Relaxed structures from a DFT study of H on Sb's site in AlSb (F-43m)

They can include metastable forms and reference structures, such as a clean host or a free molecule. Learned potentials proposed many of the starting structures, and made any amorphous part.

A periodic cell (Al27HSb26, charge +2), relaxed in r2SCAN+rVV10:
54
Lattice="9.2372 0 -9.2372 0 9.2372 -9.2372 9.2372 9.2372 0" pbc="T T T"
Al 12.209 12.231 -18.366
H 11.266 11.319 -17.435
Sb 13.817 13.829 -16.952
Sb 16.897 16.885 -16.899
Sb 10.74 7.658 -13.831
Sb 7.686 10.728 -13.847
Sb 13.88 10.856 -13.835
Sb 10.847 13.881 -13.831
Sb 16.928 13.868 -13.849
Sb 13.86 16.944 -13.847
Al 6.169 6.18 -12.315
Al 9.259 9.247 -12.283
Al 12.304 12.306 -12.255
Sb 7.699 7.717 -10.776
Sb 13.855 7.707 -10.787
Sb 16.92 10.855 -10.796
Sb 7.707 13.841 -10.785
Sb 13.863 13.879 -10.777
Sb 10.835 16.919 -10.787
Sb 10.792 4.591 -10.738
Sb 4.575 10.792 -10.732
Sb 10.778 10.769 -10.747
Al 9.268 6.191 -9.263
Al 6.177 9.274 -9.252
Al 12.31 9.214 -9.23
Al 9.221 12.298 -9.232
Al 15.341 12.303 -9.218
Al 12.291 15.342 -9.207
Sb 7.684 4.641 -7.766
Sb 4.633 7.683 -7.754
Sb 10.773 7.701 -7.684
Sb 7.695 10.777 -7.682
Sb 13.828 10.767 -7.696
Sb 10.769 13.813 -7.69
Al 12.347 6.185 -6.18
Al 9.243 9.245 -6.16
Al 15.359 9.241 -6.176
Al 6.176 12.354 -6.19
Al 9.25 15.348 -6.173
Al 6.164 6.158 -6.145
Al 12.312 12.299 -6.142
Al 8.998 3.35 -5.912
Al 3.371 8.966 -5.866
Sb 4.622 4.61 -4.632
Sb 7.704 7.707 -4.623
Sb 10.767 10.775 -4.614
Al 3.098 0.033 -3.094
Al 0.034 3.114 -3.098
Al 6.127 3.08 -3.055
Al 3.098 6.114 -3.05
Al 9.225 6.158 -3.08
Al 6.163 9.236 -3.081
Al 8.934 8.95 -0.296
Al 6.119 6.112 -0.031

A periodic cell (Al27HSb26), relaxed in r2SCAN+rVV10:
54
Lattice="9.2372 0 -9.2372 0 9.2372 -9.2372 9.2372 9.2372 0" pbc="T T T"
Al 15.349 15.379 -18.404
Al 11.75 11.674 -18.289
Sb 13.626 13.618 -17.064
Sb 17.071 17.138 -17.06
H 11.915 10.538 -16.434
Al 9.243 6.29 -15.464
Al 15.348 12.363 -15.44
Sb 16.934 13.936 -13.974
Sb 13.86 16.895 -13.974
Sb 10.826 7.801 -13.921
Sb 7.592 10.746 -13.778
Sb 13.967 10.81 -13.761
Sb 10.814 13.868 -13.795
Al 18.435 12.4 -12.395
Al 15.402 15.413 -12.384
Al 12.28 6.16 -12.301
Al 9.272 9.253 -12.319
Al 12.348 12.294 -12.266
Al 9.229 15.429 -12.241
Sb 7.717 7.685 -10.826
Sb 13.848 7.679 -10.758
Sb 16.951 10.837 -10.823
Sb 13.856 13.923 -10.79
Sb 10.79 17.022 -10.766
Sb 10.797 4.506 -10.737
Sb 4.498 10.7 -10.705
Sb 10.773 10.788 -10.749
Sb 7.672 13.865 -10.729
Al 9.58 0.488 -9.259
Al 9.268 6.138 -9.299
Al 6.19 9.215 -9.264
Al 15.354 12.305 -9.291
Al 3.079 6.216 -9.241
Al 12.303 9.218 -9.23
Al 9.236 12.33 -9.206
Sb 7.664 4.63 -7.762
Sb 4.663 7.703 -7.688
Sb 10.75 7.681 -7.705
Sb 7.68 10.782 -7.698
Sb 13.827 10.799 -7.717
Sb 10.778 13.911 -7.706
Al 12.314 6.079 -6.245
Al 9.235 9.248 -6.167
Al 15.403 9.236 -6.241
Al 3.242 9.376 -6.165
Al 12.292 12.337 -6.171
Al 6.158 6.156 -6.119
Al 8.94 3.337 -5.876
Sb 4.593 4.621 -4.603
Sb 7.722 7.691 -4.608
Sb 10.765 10.795 -4.632
Al 12.34 9.192 -3.172
Al 6.04 3.105 -2.956
Al 6.207 9.201 -3.02

A periodic cell (Al27HSb26, charge -2), relaxed in r2SCAN+rVV10:
54
Lattice="9.2372 0 -9.2372 0 9.2372 -9.2372 9.2372 9.2372 0" pbc="T T T"
Al 15.339 15.343 -18.378
Al 11.028 11.553 -17.606
Sb 13.58 13.664 -17.083
Sb 17.052 17.058 -17.059
H 11.695 10.232 -16.433
Al 15.32 12.415 -15.487
Al 9.246 6.24 -15.449
Al 12.375 15.399 -15.446
Sb 7.845 10.896 -13.988
Sb 13.921 16.997 -13.959
Sb 16.932 13.902 -13.943
Sb 10.847 7.679 -13.846
Sb 13.893 10.834 -13.841
Sb 10.784 13.962 -13.835
Al 6.182 6.214 -12.388
Al 3.169 9.261 -12.35
Al 9.278 9.292 -12.397
Al 9.222 3.17 -12.329
Al 15.379 9.259 -12.293
Al 6.141 12.245 -12.268
Al 12.317 12.375 -12.334
Al 12.268 6.045 -12.178
Sb 7.723 7.765 -10.856
Sb 13.852 7.677 -10.753
Sb 10.796 10.81 -10.791
Sb 16.93 10.813 -10.817
Sb 7.666 13.868 -10.763
Sb 13.885 13.916 -10.811
Sb 10.803 16.992 -10.823
Sb 10.785 4.43 -10.561
Sb 4.457 10.833 -10.64
Al 9.508 0.304 -9.267
Al 6.186 3.131 -9.262
Al 3.084 6.204 -9.272
Al 9.219 6.186 -9.305
Al 6.146 9.276 -9.322
Al 12.318 9.252 -9.234
Al 9.234 12.333 -9.241
Sb 7.681 4.701 -7.694
Sb 4.674 7.696 -7.719
Sb 10.756 7.719 -7.708
Sb 7.671 10.8 -7.713
Sb 13.877 10.819 -7.72
Sb 10.794 13.888 -7.718
Al 9.511 3.221 -6.4
Al 6.276 0.063 -6.221
Al 3.081 3.096 -6.159
Al 9.232 9.279 -6.167
Al 6.139 6.165 -6.114
Al 3.205 9.235 -6.137
Sb 4.612 4.602 -4.564
Sb 7.687 7.734 -4.608
Sb 10.775 10.805 -4.611
Al 9.22 6.202 -3.038

A periodic cell (Al27HSb26, charge -4), relaxed in r2SCAN+rVV10:
54
Lattice="9.2372 0 -9.2372 0 9.2372 -9.2372 9.2372 9.2372 0" pbc="T T T"
Al 15.359 15.426 -18.396
Al 9.786 9.585 -18.077
Al 11.696 11.893 -17.983
Sb 13.683 13.786 -17.028
Sb 17.038 17.03 -16.986
Al 11.638 9.771 -15.875
Al 9.881 11.978 -15.718
Al 6.232 9.238 -15.389
Al 15.227 12.322 -15.387
Al 12.306 15.372 -15.385
Al 9.195 6.195 -15.341
Sb 13.666 10.681 -13.958
Sb 7.827 10.85 -13.971
Sb 10.782 7.769 -13.886
Sb 16.883 13.807 -13.87
Sb 10.721 13.853 -13.86
Sb 13.87 16.94 -13.877
Al 9.211 3.096 -12.251
Al 12.235 6.172 -12.301
Al 3.108 9.231 -12.299
Al 9.174 9.201 -12.334
Al 15.362 9.366 -12.307
Al 12.314 12.318 -12.344
Al 15.378 15.371 -12.308
Sb 13.848 7.718 -10.785
Sb 10.726 10.786 -10.778
Sb 7.652 13.892 -10.771
Sb 10.816 4.555 -10.681
Sb 7.624 7.711 -10.732
Sb 17.072 10.682 -10.657
Sb 4.481 10.884 -10.732
Sb 13.879 13.8 -10.744
Sb 10.782 16.985 -10.721
Al 6.275 3.07 -9.212
Al 9.196 6.115 -9.244
Al 3.121 6.173 -9.234
Al 5.997 9.242 -9.241
Al 12.295 9.249 -9.236
Al 9.186 12.331 -9.22
H 3.249 10.734 -7.788
Sb 10.738 7.707 -7.69
Sb 7.603 10.791 -7.699
Sb 13.873 10.781 -7.692
Sb 10.75 13.88 -7.688
Sb 7.849 4.51 -7.58
Sb 4.467 7.787 -7.6
Al 6.146 6.162 -6.227
Al 9.181 9.261 -6.156
Al 12.303 12.322 -6.156
Sb 4.602 4.651 -4.618
Sb 7.641 7.722 -4.598
Sb 10.756 10.781 -4.605
Al 6.156 3.053 -3.112
Al 9.242 6.212 -3.047

A periodic cell (Al27HSb26, charge -3, atomic moments summing to 0.3 μB), relaxed in r2SCAN+rVV10:
54
Lattice="9.2372 0 -9.2372 0 9.2372 -9.2372 9.2372 9.2372 0" pbc="T T T"
Al 9.561 9.645 -18.383
Al 15.342 15.324 -18.321
Al 11.126 11.596 -17.49
Sb 13.533 13.59 -17.138
Sb 17.062 17.071 -17.087
H 11.446 10.078 -16.376
Al 9.231 6.252 -15.451
Al 6.263 9.262 -15.47
Al 15.303 12.411 -15.504
Al 12.357 15.335 -15.474
Sb 7.849 10.856 -14.01
Sb 16.929 13.887 -13.95
Sb 13.891 16.959 -13.982
Sb 13.871 10.832 -13.856
Sb 10.73 13.951 -13.855
Sb 10.851 7.65 -13.82
Al 3.204 9.284 -12.356
Al 9.272 9.268 -12.397
Al 12.289 12.383 -12.361
Al 15.408 15.439 -12.4
Al 9.242 3.182 -12.314
Al 15.389 9.287 -12.283
Al 6.228 12.259 -12.347
Al 12.281 6.053 -12.166
Sb 7.714 7.744 -10.853
Sb 10.791 10.803 -10.799
Sb 16.958 10.824 -10.793
Sb 4.574 10.895 -10.759
Sb 7.68 13.907 -10.776
Sb 13.86 13.915 -10.824
Sb 10.812 17.075 -10.791
Sb 13.885 7.677 -10.742
Sb 10.83 4.437 -10.561
Al 6.15 9.309 -9.36
Al 6.18 3.143 -9.273
Al 3.08 6.236 -9.284
Al 9.232 6.167 -9.32
Al 9.237 12.353 -9.261
Al 12.328 9.246 -9.243
Sb 7.673 4.71 -7.698
Sb 10.762 7.711 -7.718
Sb 4.658 7.754 -7.738
Sb 7.682 10.81 -7.728
Sb 13.879 10.821 -7.722
Sb 10.796 13.907 -7.725
Al 9.461 3.149 -6.415
Al 3.098 3.123 -6.164
Al 9.251 9.295 -6.176
Al 6.139 6.216 -6.144
Al 3.143 9.235 -6.129
Sb 4.64 4.637 -4.58
Sb 7.699 7.763 -4.611
Sb 10.794 10.824 -4.617
Al 9.254 6.252 -3.02

A periodic cell (Al27HSb26, charge -1, atomic moments summing to 0.3 μB), relaxed in r2SCAN+rVV10:
54
Lattice="9.2372 0 -9.2372 0 9.2372 -9.2372 9.2372 9.2372 0" pbc="T T T"
Al 15.336 15.35 -18.398
Al 11.446 11.691 -17.893
Sb 13.612 13.662 -17.018
Sb 17.038 17.074 -17.038
H 11.873 10.398 -16.417
Al 9.247 6.251 -15.447
Al 15.347 12.38 -15.433
Sb 7.782 10.88 -13.971
Sb 10.832 7.743 -13.885
Sb 10.772 13.872 -13.882
Sb 16.93 13.928 -13.931
Sb 13.883 16.981 -13.933
Sb 13.943 10.809 -13.783
Al 9.253 9.302 -12.393
Al 15.396 15.445 -12.37
Al 9.218 3.172 -12.348
Al 15.429 9.223 -12.254
Al 12.316 12.34 -12.328
Al 9.223 15.393 -12.287
Al 12.273 6.111 -12.238
Al 6.082 12.283 -12.237
Sb 7.689 7.78 -10.856
Sb 10.777 10.801 -10.784
Sb 16.949 10.837 -10.8
Sb 7.66 13.852 -10.751
Sb 13.853 13.911 -10.814
Sb 10.771 16.983 -10.784
Sb 13.848 7.681 -10.747
Sb 10.777 4.505 -10.638
Sb 4.396 10.792 -10.598
Al 3.071 6.191 -9.254
Al 9.209 6.208 -9.319
Al 6.13 9.258 -9.269
Al 15.38 12.354 -9.275
Al 9.504 0.364 -9.226
Al 12.303 9.248 -9.235
Al 9.228 12.321 -9.228
Sb 7.683 4.674 -7.748
Sb 4.675 7.657 -7.695
Sb 10.751 7.708 -7.71
Sb 7.67 10.789 -7.698
Sb 13.855 10.807 -7.719
Sb 10.778 13.88 -7.706
Al 9.441 3.137 -6.456
Al 6.224 0.046 -6.206
Al 12.336 6.15 -6.191
Al 9.23 9.258 -6.164
Al 12.304 12.323 -6.162
Al 6.169 6.132 -6.104
Al 3.253 9.279 -6.144
Sb 4.594 4.605 -4.577
Sb 7.707 7.704 -4.602
Sb 10.76 10.799 -4.615
Al 3.105 0.001 -3.103

A periodic cell (Al27HSb26, charge +1, atomic moments summing to 0.3 μB), relaxed in r2SCAN+rVV10:
54
Lattice="9.2372 0 -9.2372 0 9.2372 -9.2372 9.2372 9.2372 0" pbc="T T T"
H 11.157 11.082 -17.741
Sb 13.766 13.739 -16.955
Sb 16.929 16.911 -16.917
Al 15.393 12.32 -15.387
Al 12.332 15.378 -15.419
Al 12.297 9.337 -15.348
Sb 16.931 13.881 -13.873
Sb 13.87 16.913 -13.876
Sb 10.801 7.707 -13.838
Sb 7.694 10.711 -13.82
Sb 13.886 10.799 -13.808
Sb 10.843 13.882 -13.783
Al 6.172 6.165 -12.311
Al 9.271 9.205 -12.27
Al 6.153 12.328 -12.294
Al 12.35 12.3 -12.247
Sb 7.705 7.684 -10.754
Sb 13.856 7.686 -10.759
Sb 4.624 10.753 -10.773
Sb 16.918 10.855 -10.8
Sb 7.704 13.852 -10.757
Sb 10.857 16.939 -10.773
Sb 10.792 4.582 -10.749
Sb 10.779 10.775 -10.747
Sb 13.865 13.896 -10.744
Al 6.128 3.084 -9.207
Al 3.101 6.163 -9.166
Al 9.27 6.151 -9.243
Al 6.171 9.231 -9.227
Al 12.311 9.218 -9.226
Al 2.938 12.124 -9.214
Al 9.237 12.309 -9.214
Al 6.101 15.33 -9.227
Sb 7.705 4.626 -7.71
Sb 10.775 7.69 -7.681
Sb 4.597 7.765 -7.657
Sb 7.693 10.778 -7.683
Sb 13.836 10.774 -7.693
Sb 10.778 13.851 -7.681
Al 9.237 9.24 -6.158
Al 15.377 9.238 -6.177
Al 3.079 3.079 -6.142
Al 0.037 6.167 -6.138
Al 6.14 6.182 -6.134
Al 9.073 3.273 -5.911
Sb 4.624 4.614 -4.608
Sb 7.706 7.708 -4.607
Sb 10.768 10.778 -4.62
Al 3.112 0.013 -3.124
Al 0.017 3.122 -3.109
Al 3.086 6.136 -3.055
Al 6.16 9.219 -3.057
Al 9.222 6.181 -3.045
Al 9.054 9.081 -0.23

A periodic cell (Al27HSb26, charge +2), relaxed in r2SCAN+rVV10:
54
Lattice="9.2372 0 -9.2372 0 9.2372 -9.2372 9.2372 9.2372 0" pbc="T T T"
Al 15.417 15.386 -18.42
H 10.794 10.764 -18.059
Sb 13.714 13.688 -17.031
Sb 17.1 17.074 -16.997
Sb 16.898 13.882 -13.954
Sb 13.901 16.883 -13.975
Sb 10.741 7.614 -13.779
Sb 7.66 10.717 -13.786
Sb 10.848 13.909 -13.759
Sb 13.948 10.827 -13.748
Al 15.403 15.395 -12.366
Al 6.132 12.345 -12.258
Al 9.273 9.239 -12.249
Al 12.315 12.287 -12.232
Al 9.222 15.438 -12.247
Sb 10.698 4.579 -10.799
Sb 7.683 7.682 -10.796
Sb 4.592 10.687 -10.816
Sb 16.983 10.855 -10.767
Sb 13.883 13.882 -10.786
Sb 10.858 16.973 -10.79
Sb 13.881 7.681 -10.729
Sb 10.789 10.762 -10.715
Sb 7.706 13.855 -10.734
Al 9.241 6.183 -9.247
Al 6.19 9.243 -9.247
Al 12.329 9.208 -9.207
Al 9.232 12.299 -9.212
Al 15.36 12.298 -9.238
Al 12.294 15.352 -9.244
Sb 4.627 7.674 -7.75
Sb 7.656 4.648 -7.739
Sb 10.775 7.68 -7.692
Sb 7.7 10.756 -7.69
Sb 13.852 10.772 -7.693
Sb 10.789 13.829 -7.695
Al 12.325 6.102 -6.228
Al 9.246 9.223 -6.163
Al 15.436 9.234 -6.227
Al 6.13 12.307 -6.223
Al 12.316 12.295 -6.153
Al 9.248 15.402 -6.222
Al 6.149 6.167 -6.112
Al 8.9 3.44 -5.774
Al 3.473 8.866 -5.726
Sb 4.611 4.599 -4.611
Sb 7.713 7.703 -4.603
Sb 10.774 10.763 -4.633
Al 12.362 9.176 -3.207
Al 9.196 12.342 -3.187
Al 3.126 6.101 -3.002
Al 6.233 9.206 -2.989
Al 0.236 0.227 -0.084
Al 2.863 2.851 -0.131

A periodic cell (Al27HSb26, charge +1, atomic moments summing to 0.3 μB), relaxed in r2SCAN+rVV10:
54
Lattice="9.2372 0 -9.2372 0 9.2372 -9.2372 9.2372 9.2372 0" pbc="T T T"
H 10.684 9.75 -17.023
Sb 13.909 13.937 -16.877
Sb 16.963 16.957 -16.893
Al 12.033 9.305 -15.655
Al 15.359 12.272 -15.37
Al 18.434 15.348 -15.37
Sb 13.735 10.69 -13.976
Sb 10.712 7.749 -13.919
Sb 7.683 10.792 -13.858
Sb 16.903 13.813 -13.831
Sb 10.839 13.936 -13.801
Sb 13.873 16.97 -13.84
Al 12.327 6.26 -12.374
Al 9.231 9.26 -12.302
Al 15.402 9.309 -12.315
Al 12.341 12.27 -12.347
Al 18.459 12.284 -12.293
Al 15.389 15.388 -12.316
Sb 10.726 4.71 -10.84
Sb 7.665 7.73 -10.79
Sb 13.861 7.751 -10.789
Sb 4.606 10.788 -10.796
Sb 10.768 10.805 -10.782
Sb 13.881 13.808 -10.802
Sb 7.698 13.888 -10.774
Sb 10.811 16.949 -10.756
Sb 17.061 10.711 -10.659
Al 15.425 6.232 -9.259
Al 15.431 12.281 -9.255
Al 12.334 15.344 -9.28
Al 9.234 6.239 -9.238
Al 6.148 9.264 -9.229
Al 12.318 9.275 -9.25
Al 9.23 12.335 -9.24
Al 0.217 9.222 -9.025
Sb 4.532 7.748 -7.754
Sb 7.649 4.698 -7.742
Sb 10.775 7.756 -7.703
Sb 7.685 10.805 -7.705
Sb 13.85 10.81 -7.705
Sb 10.762 13.877 -7.709
Al 12.313 6.242 -6.162
Al 6.098 6.255 -6.155
Al 9.223 9.273 -6.164
Al 15.376 9.26 -6.179
Al 12.303 12.343 -6.176
Al 9.064 3.363 -5.964
Sb 4.593 4.664 -4.645
Sb 7.684 7.747 -4.622
Sb 10.769 10.808 -4.633
Al 6.142 3.157 -3.091
Al 9.21 6.227 -3.057
Al 12.288 9.255 -3.105
Al 3.282 3.392 -0.205

A periodic cell (Al27HSb26, charge +1, atomic moments summing to 0.3 μB), relaxed in r2SCAN+rVV10:
54
Lattice="9.2372 0 -9.2372 0 9.2372 -9.2372 9.2372 9.2372 0" pbc="T T T"
Sb 13.86 13.866 -16.905
Sb 16.976 16.985 -16.936
H 11.243 10.133 -16.455
Al 12.208 9.287 -15.494
Al 18.463 15.395 -15.401
Sb 10.767 7.706 -13.885
Sb 7.675 10.726 -13.856
Sb 13.801 10.737 -13.908
Sb 16.903 13.861 -13.885
Sb 13.842 16.942 -13.874
Sb 10.811 13.871 -13.842
Al 9.254 9.217 -12.31
Al 12.323 12.274 -12.325
Al 15.375 15.391 -12.338
Sb 10.694 4.631 -10.838
Sb 7.668 7.703 -10.803
Sb 13.841 7.688 -10.782
Sb 4.615 10.725 -10.801
Sb 10.759 10.781 -10.78
Sb 16.907 10.751 -10.806
Sb 7.699 13.869 -10.771
Sb 13.83 13.861 -10.807
Sb 10.78 16.978 -10.744
Al 9.218 6.191 -9.256
Al 12.301 9.234 -9.258
Al 15.35 12.283 -9.296
Al 9.284 0.109 -9.204
Al 15.417 6.194 -9.241
Al 6.161 9.22 -9.218
Al 9.233 12.322 -9.238
Al 12.311 15.392 -9.248
Sb 7.639 4.63 -7.779
Sb 4.584 7.709 -7.706
Sb 10.753 7.711 -7.719
Sb 7.689 10.783 -7.712
Sb 13.827 10.782 -7.721
Sb 10.764 13.868 -7.708
Al 6.123 6.172 -6.158
Al 12.291 6.191 -6.183
Al 9.213 9.235 -6.172
Al 15.359 9.234 -6.202
Al 6.142 12.276 -6.151
Al 12.295 12.32 -6.18
Al 9.01 3.299 -5.978
Sb 4.604 4.606 -4.631
Sb 7.69 7.688 -4.631
Sb 10.752 10.783 -4.649
Al 6.157 3.106 -3.078
Al 3.077 6.172 -3.111
Al 9.23 6.192 -3.055
Al 6.119 9.218 -3.115
Al 12.274 9.233 -3.122
Al 9.177 12.285 -3.127
Al 3.242 3.288 -0.226

A periodic cell (Al27HSb26), relaxed in r2SCAN+rVV10:
54
Lattice="9.2372 0 -9.2372 0 9.2372 -9.2372 9.2372 9.2372 0" pbc="T T T"
H 9.633 10.509 -17.411
Sb 13.878 13.877 -16.858
Sb 16.882 16.938 -16.922
Al 9.778 11.678 -15.589
Al 9.231 6.215 -15.372
Al 11.976 9.721 -15.361
Al 15.353 18.452 -15.351
Al 15.422 12.315 -15.327
Al 12.266 15.375 -15.321
Sb 7.806 10.702 -13.914
Sb 10.723 13.742 -13.896
Sb 10.755 7.789 -13.85
Sb 13.828 10.841 -13.795
Sb 16.924 13.926 -13.824
Sb 13.816 16.925 -13.795
Al 9.257 15.395 -12.325
Al 6.137 6.182 -12.237
Al 9.201 9.197 -12.207
Al 12.329 12.404 -12.233
Sb 16.814 10.808 -10.852
Sb 10.731 4.632 -10.819
Sb 13.825 7.691 -10.77
Sb 4.699 10.753 -10.841
Sb 7.711 13.861 -10.778
Sb 10.776 10.795 -10.746
Sb 13.837 13.938 -10.656
Sb 10.706 17.033 -10.702
Sb 7.673 7.667 -10.646
Al 6.184 3.129 -9.188
Al 3.056 6.288 -9.161
Al 12.312 9.251 -9.213
Al 18.298 9.364 -9.215
Al 9.252 12.341 -9.21
Al 9.229 6.093 -9.145
Al 6.132 9.249 -9.143
Sb 10.789 7.689 -7.678
Sb 7.71 10.807 -7.665
Sb 13.865 10.783 -7.682
Sb 10.767 13.909 -7.672
Sb 7.909 4.391 -7.578
Sb 4.466 7.9 -7.566
Al 6.189 6.144 -6.214
Al 9.235 9.226 -6.153
Al 12.31 12.329 -6.172
Sb 4.634 4.629 -4.651
Sb 7.689 7.685 -4.627
Sb 10.765 10.793 -4.632
Al 6.265 3.104 -3.185
Al 3.083 6.194 -3.136
Al 6.099 9.205 -3.121
Al 12.262 9.253 -3.061
Al 9.193 12.297 -3.109
Al 3.352 3.329 -0.247
Al 6.153 6.159 -0.019

A periodic cell (Al27HSb26), relaxed in r2SCAN+rVV10:
54
Lattice="9.2372 0 -9.2372 0 9.2372 -9.2372 9.2372 9.2372 0" pbc="T T T"
H 9.968 10.316 -17.635
Sb 16.942 16.942 -16.975
Sb 13.89 13.86 -16.898
Al 9.24 6.192 -15.404
Al 11.923 9.74 -15.396
Al 9.806 11.796 -15.44
Al 12.312 15.382 -15.36
Al 15.417 18.453 -15.398
Sb 10.749 7.78 -13.877
Sb 7.806 10.711 -13.892
Sb 10.807 13.781 -13.859
Sb 16.935 13.893 -13.861
Sb 13.831 10.804 -13.833
Sb 13.879 16.92 -13.847
Al 6.163 6.156 -12.271
Al 9.209 9.181 -12.216
Al 12.382 12.367 -12.231
Sb 10.737 4.63 -10.861
Sb 4.678 10.725 -10.86
Sb 16.872 10.763 -10.868
Sb 13.845 7.682 -10.793
Sb 10.795 10.778 -10.763
Sb 7.712 13.845 -10.795
Sb 10.752 16.939 -10.805
Sb 7.679 7.647 -10.661
Sb 13.899 13.899 -10.665
Al 18.423 9.283 -9.314
Al 6.246 3.083 -9.204
Al 9.244 6.075 -9.166
Al 3.082 6.245 -9.203
Al 6.127 9.231 -9.169
Al 12.333 9.236 -9.232
Al 9.26 12.323 -9.235
Sb 10.803 7.675 -7.702
Sb 7.714 10.789 -7.696
Sb 13.894 10.769 -7.705
Sb 10.781 13.888 -7.703
Sb 7.937 4.376 -7.578
Sb 4.442 7.897 -7.601
Al 6.179 6.141 -6.239
Al 9.246 9.214 -6.182
Al 12.328 12.314 -6.203
Al 6.181 12.293 -6.122
Sb 4.636 4.619 -4.672
Sb 7.697 7.67 -4.663
Sb 10.787 10.774 -4.666
Al 6.241 3.096 -3.178
Al 3.095 6.199 -3.164
Al 9.243 6.127 -3.126
Al 6.122 9.196 -3.142
Al 12.289 9.213 -3.122
Al 9.21 12.275 -3.141
Al 3.337 3.313 -0.275
Al 6.175 6.159 -0.033

A periodic cell (Al27HSb26, charge -1, atomic moments summing to 0.3 μB), relaxed in r2SCAN+rVV10:
54
Lattice="9.2372 0 -9.2372 0 9.2372 -9.2372 9.2372 9.2372 0" pbc="T T T"
H 10.641 9.475 -17.05
Sb 13.798 13.878 -16.895
Sb 16.914 16.877 -16.917
Al 9.728 12.321 -15.839
Al 12.014 9.347 -15.658
Al 6.224 9.273 -15.382
Al 15.329 12.306 -15.358
Al 18.438 15.342 -15.355
Sb 7.885 10.892 -14.047
Sb 10.747 7.708 -13.894
Sb 13.752 10.681 -13.94
Sb 10.808 13.876 -13.898
Sb 16.909 13.807 -13.801
Sb 13.902 17.035 -13.792
Al 9.22 9.283 -12.377
Al 12.341 12.309 -12.359
Al 6.162 6.169 -12.293
Al 12.312 6.193 -12.315
Al 15.41 9.307 -12.289
Al 6.142 12.286 -12.324
Al 9.246 3.083 -12.224
Al 3.073 9.269 -12.231
Sb 13.862 7.727 -10.778
Sb 7.649 7.807 -10.798
Sb 10.777 10.791 -10.796
Sb 7.678 13.833 -10.784
Sb 13.898 13.808 -10.776
Sb 10.779 16.868 -10.782
Sb 10.769 4.677 -10.713
Sb 17.062 10.7 -10.637
Sb 4.414 10.894 -10.579
Al 9.193 6.264 -9.262
Al 6.24 3.079 -9.208
Al 15.356 6.133 -9.247
Al 6.073 9.287 -9.227
Al 12.322 9.27 -9.233
Al 9.227 12.302 -9.233
Al 12.339 15.342 -9.25
Al 0.188 9.155 -9.039
Al 11.869 3.1 -8.775
Sb 7.761 4.663 -7.682
Sb 4.555 7.715 -7.7
Sb 10.78 7.746 -7.682
Sb 7.663 10.794 -7.679
Sb 13.881 10.793 -7.687
Sb 10.766 13.839 -7.687
Al 3.077 3.071 -6.142
Al 6.146 6.188 -6.147
Al 12.361 6.26 -6.1
Al 9.23 9.271 -6.139
Sb 4.612 4.626 -4.607
Sb 7.685 7.727 -4.6
Sb 10.771 10.793 -4.573
Al 9.215 6.13 -3.109

A periodic cell (Al27HSb26, charge -1, atomic moments summing to 0.3 μB), relaxed in r2SCAN+rVV10:
54
Lattice="9.2372 0 -9.2372 0 9.2372 -9.2372 9.2372 9.2372 0" pbc="T T T"
H 10.187 10.224 -17.747
Al 11.834 11.872 -17.587
Sb 16.893 16.94 -16.966
Sb 13.752 13.793 -16.893
Al 12.31 9.628 -15.661
Al 9.266 6.261 -15.387
Al 15.44 12.418 -15.343
Al 12.384 15.479 -15.343
Sb 10.868 7.868 -13.973
Sb 7.823 10.905 -13.975
Sb 13.887 10.842 -13.85
Sb 10.811 13.928 -13.842
Sb 17.013 13.936 -13.81
Sb 13.909 17.051 -13.813
Al 9.28 9.317 -12.392
Al 6.202 6.232 -12.303
Al 12.238 6.158 -12.271
Al 15.362 9.254 -12.315
Al 6.091 12.303 -12.259
Al 12.354 12.381 -12.306
Al 9.278 3.153 -12.223
Al 3.094 9.294 -12.245
Sb 13.821 7.71 -10.769
Sb 7.764 7.787 -10.805
Sb 10.794 10.835 -10.779
Sb 16.895 10.81 -10.799
Sb 7.659 13.856 -10.759
Sb 13.887 13.929 -10.766
Sb 10.756 16.927 -10.8
Sb 10.864 4.49 -10.533
Sb 4.446 10.842 -10.536
Al 9.257 6.195 -9.254
Al 6.169 3.126 -9.228
Al 15.302 6.114 -9.215
Al 3.089 6.212 -9.226
Al 6.181 9.276 -9.248
Al 12.308 9.276 -9.222
Al 9.243 12.349 -9.218
Sb 7.717 4.672 -7.694
Sb 10.785 7.736 -7.666
Sb 4.624 7.769 -7.695
Sb 7.703 10.826 -7.665
Sb 13.854 10.826 -7.691
Sb 10.778 13.909 -7.686
Al 9.566 3.162 -6.415
Al 6.21 0.075 -6.162
Al 3.062 3.11 -6.14
Al 6.13 6.188 -6.128
Al 9.248 9.283 -6.13
Sb 4.589 4.643 -4.578
Sb 7.687 7.727 -4.61
Sb 10.774 10.821 -4.568
Al 9.197 6.157 -3.075
Al 9.194 9.24 -0.066

A periodic cell (Al27HSb26, charge -2), relaxed in r2SCAN+rVV10:
54
Lattice="9.2372 0 -9.2372 0 9.2372 -9.2372 9.2372 9.2372 0" pbc="T T T"
Al 15.312 15.321 -18.386
Al 11.376 10.89 -17.55
Sb 13.631 13.622 -17.08
Sb 17.005 17.005 -17.04
H 10.343 11.954 -16.553
Al 15.353 12.39 -15.455
Al 12.39 15.333 -15.465
Al 9.253 6.226 -15.433
Al 6.215 9.236 -15.447
Sb 10.856 7.772 -13.949
Sb 7.699 10.818 -13.869
Sb 13.902 10.771 -13.873
Sb 16.973 13.866 -13.921
Sb 13.898 16.924 -13.927
Sb 10.813 13.892 -13.825
Al 9.278 9.241 -12.381
Al 15.439 15.393 -12.374
Al 9.275 3.158 -12.298
Al 12.209 6.094 -12.259
Al 12.351 12.291 -12.333
Al 9.198 15.353 -12.295
Al 12.361 18.416 -12.329
Al 6.013 12.229 -12.175
Sb 13.845 7.647 -10.783
Sb 7.755 7.687 -10.835
Sb 10.793 10.77 -10.784
Sb 16.936 10.774 -10.841
Sb 13.88 13.868 -10.809
Sb 10.762 16.891 -10.82
Sb 7.64 13.816 -10.748
Sb 10.892 4.406 -10.585
Sb 4.394 10.703 -10.549
Al 9.287 6.101 -9.317
Al 6.169 9.176 -9.281
Al 15.403 12.289 -9.28
Al 12.33 15.396 -9.257
Al 12.313 9.194 -9.242
Al 9.227 12.288 -9.231
Sb 7.648 4.659 -7.739
Sb 4.654 7.655 -7.686
Sb 10.764 7.664 -7.695
Sb 7.675 10.752 -7.7
Sb 13.855 10.768 -7.72
Sb 10.78 13.853 -7.714
Al 3.114 9.43 -6.364
Al 9.235 3.243 -6.17
Al 9.238 9.229 -6.159
Al 12.302 12.289 -6.158
Al 6.125 6.116 -6.118
Sb 4.578 4.575 -4.564
Sb 7.69 7.671 -4.617
Sb 10.777 10.754 -4.597
Al 6.143 9.218 -3.079
Al 0.189 0.19 -0.053
